Relaxed structures: TiSi3O8

In TiSi3O8, every Si atom was replaced by Sn or Hf. Each began in the structure of TiSi3O8, and the atoms and the lattice relaxed within its symmetry.

TiSn3O8 (Cmmm), relaxed in PBEsol (VASP):
{"group": "Cmmm", "cell": {"a": 6.678, "b": 6.688, "c": 6.317}, "sites": [["O", "4g", 0.194, 0.5, 0], ["O", "4h", 0.2037, 0.5, 0.5], ["O", "8n", 0, 0.19, 0.2615], ["Sn", "2a", 0, 0, 0], ["Sn", "4l", 0, 0.5, 0.2548], ["Ti", "2d", 0, 0, 0.5]]}

TiHf3O8 (Cmmm), relaxed in PBEsol (VASP):
{"group": "Cmmm", "cell": {"a": 6.719, "b": 6.73, "c": 6.279}, "sites": [["Hf", "2a", 0, 0, 0], ["Hf", "4l", 0, 0.5, 0.2542], ["O", "4g", 0.1946, 0.5, 0], ["O", "4h", 0.204, 0.5, 0.5], ["O", "8n", 0, 0.1911, 0.2611], ["Ti", "2d", 0, 0, 0.5]]}
